Relaxed structures: Mo2S2SeTe

In Mo2S2SeTe, every Mo atom was replaced by Re or Pt. Each began in the structure of Mo2S2SeTe, and the atoms and the lattice relaxed within its symmetry.

Re2S2SeTe (P3m1), spin-polarized, unstable to distortion according to a learned potential, relaxed in rVV10:
{"group": "P3m1", "cell": {"a": 3.387, "c": 25.467}, "sites": [["Re", "1b", "1/3", "2/3", 0.1229], ["Re", "1b", "1/3", "2/3", 0.6242], ["Re", "1c", "2/3", "1/3", 0.3937], ["Re", "1c", "2/3", "1/3", 0.8652], ["S", "1b", "1/3", "2/3", 0.4495], ["S", "1b", "1/3", "2/3", 0.9211], ["S", "1c", "2/3", "1/3", 0.5674], ["S", "1c", "2/3", "1/3", 0.6811], ["Se", "1b", "1/3", "2/3", 0.3281], ["Se", "1b", "1/3", "2/3", 0.8], ["Te", "1c", "2/3", "1/3", 0.0477], ["Te", "1c", "2/3", "1/3", 0.1993]]}

Pt2S2SeTe (P3m1), unstable to distortion according to a learned potential, relaxed in rVV10:
{"group": "P3m1", "cell": {"a": 3.648, "c": 22.709}, "sites": [["Pt", "1b", "1/3", "2/3", 0.1219], ["Pt", "1b", "1/3", "2/3", 0.6242], ["Pt", "1c", "2/3", "1/3", 0.3914], ["Pt", "1c", "2/3", "1/3", 0.8665], ["S", "1b", "1/3", "2/3", 0.4507], ["S", "1b", "1/3", "2/3", 0.9286], ["S", "1c", "2/3", "1/3", 0.5647], ["S", "1c", "2/3", "1/3", 0.6852], ["Se", "1b", "1/3", "2/3", 0.3229], ["Se", "1b", "1/3", "2/3", 0.7999], ["Te", "1c", "2/3", "1/3", 0.0438], ["Te", "1c", "2/3", "1/3", 0.2001]]}
